Relaxed structures: Ca2FeIr4Ge3

In Ca2FeIr4Ge3, every Ca atom was replaced by Mg, Sr, Ba or Eu. Each began in the structure of Ca2FeIr4Ge3, and the atoms and the lattice relaxed within its symmetry.

Mg2FeIr4Ge3 (P-4m2), spin-polarized, relaxed in PBEsol (VASP):
{"group": "P-4m2", "cell": {"a": 3.963, "c": 10.528}, "sites": [["Fe", "1a", 0, 0, 0], ["Ge", "1b", 0.5, 0.5, 0], ["Ge", "2g", 0, 0.5, 0.6355], ["Ir", "1c", 0.5, 0.5, 0.5], ["Ir", "1d", 0, 0, 0.5], ["Ir", "2g", 0, 0.5, 0.8622], ["Mg", "2g", 0, 0.5, 0.2417]]}

Sr2FeIr4Ge3 (P-4m2), spin-polarized, relaxed in r2SCAN (VASP):
{"group": "P-4m2", "cell": {"a": 4.226, "c": 10.432}, "sites": [["Fe", "1a", 0, 0, 0], ["Ge", "1b", 0.5, 0.5, 0], ["Ge", "2g", 0, 0.5, 0.6264], ["Ir", "1c", 0.5, 0.5, 0.5], ["Ir", "1d", 0, 0, 0.5], ["Ir", "2g", 0, 0.5, 0.8705], ["Sr", "2g", 0, 0.5, 0.2496]]}

Ba2FeIr4Ge3 (P-4m2), spin-polarized, relaxed in PBEsol (VASP):
{"group": "P-4m2", "cell": {"a": 4.251, "c": 10.587}, "sites": [["Ba", "2g", 0, 0.5, 0.2465], ["Fe", "1a", 0, 0, 0], ["Ge", "1b", 0.5, 0.5, 0], ["Ge", "2g", 0, 0.5, 0.6233], ["Ir", "1c", 0.5, 0.5, 0.5], ["Ir", "1d", 0, 0, 0.5], ["Ir", "2g", 0, 0.5, 0.8745]]}

Sr2FeIr4Ge3 (P-4m2), held on the lattice of Ca2FeIr4Ge3, spin-polarized, relaxed in r2SCAN (VASP):
{"group": "P-4m2", "cell": {"a": 4.145, "c": 10.354}, "sites": [["Fe", "1a", 0, 0, 0], ["Ge", "1b", 0.5, 0.5, 0], ["Ge", "2g", 0, 0.5, 0.628], ["Ir", "1c", 0.5, 0.5, 0.5], ["Ir", "1d", 0, 0, 0.5], ["Ir", "2g", 0, 0.5, 0.8691], ["Sr", "2g", 0, 0.5, 0.2494]]}

Sr2FeIr4Ge3 (P-4m2), held on the lattice of Ca2FeIr4Ge3, spin-polarized, relaxed in PBEsol (VASP):
{"group": "P-4m2", "cell": {"a": 4.121, "c": 10.261}, "sites": [["Fe", "1a", 0, 0, 0], ["Ge", "1b", 0.5, 0.5, 0], ["Ge", "2g", 0, 0.5, 0.63], ["Ir", "1c", 0.5, 0.5, 0.5], ["Ir", "1d", 0, 0, 0.5], ["Ir", "2g", 0, 0.5, 0.8707], ["Sr", "2g", 0, 0.5, 0.2482]]}
